Computed properties of LaRh4In6 (I-42m)

The starting structure is a calculated one from the Alexandria database (agm002308750).

Our DFT code relaxed the cell in r2SCAN, with our DFT code's soft PAW datasets, plane waves to 500 eV, Gaussian smearing of 0.1 eV. That geometry also served for the hybrid HSE06 (our DFT code). A copy was also relaxed with PBEsol (our DFT code) and the machine-learned potential PET-MAD-S 1.6.

Computing times, on virtual CPUs of a shared Intel Xeon server
Method | k-points | One run
r2SCAN (our DFT code) | 6×6×6 | 1.7 min on 2 CPUs
r2SCAN (VASP) | 6×6×6 | not given
PBEsol (our DFT code) | 6×6×6 | 78 s on 1 CPU
r2SCAN+SOC (our DFT code) | 6×6×6 | 4.2 min on 2 CPUs
HSE06 (our DFT code) | 6×6×6 | 96 s on 12 CPUs
PET-MAD-S 1.6 | n/a | under 1 s on 1 CPU
One run is the wall time to compute the 11-atom cell from scratch, at fixed geometry with those k-points, plus any analysis of its bands, orbitals and charges, which differs between methods.

HSE06 tends to make a metal's bands too wide and its moments too large, so a GGA is often nearer to measurement. The density of states is a broadened average over interpolated bands, and can be 20% or more from the value at the Fermi level itself.

The crystal is tetragonal (I-42m). Its primitive cell in fractional coordinates:
a, b, c = 6.978, 6.978, 6.978 Å; α, β, γ = 120.49°, 120.49°, 89.15°
Rh 0.2489 0.6035 0
Rh 0.3965 0.3965 0.6454
Rh 0.6035 0.2489 0
Rh 0.7511 0.7511 0.3546
In 0 0.5 0.5
In 0.5 0 0.5
In 0.5277 0.8803 0
In 0.1197 0.1197 0.6474
In 0.8803 0.5277 0
In 0.4723 0.4723 0.3526
La 0 0 0

At 0 K, PBEsol finds no imaginary vibration at the zone centre.

Property | r2SCAN | HSE06 | PBEsol | PET-MAD-S 1.6
Formation energy (eV/atom) | −0.532 | n/a | −0.429 | −0.534
Volume per atom (Å³) | 21.68 | n/a | 21.21 | 21.63
Bulk modulus (GPa) | n/a | n/a | 108 | 104
Density of states within 0.4 eV of E_F (states/eV per atom) | 0.54 | 0.45 | 0.57 | n/a
Shear modulus (GPa) | n/a | n/a | 33 | 40
Debye temperature from elasticity (K) | n/a | n/a | 235 | 256
Highest phonon at Γ (cm⁻¹) | n/a | n/a | 244 | 237

It has no band gap in r2SCAN, and the states at the Fermi level are mainly In p and Rh d. It has none in HSE06 either.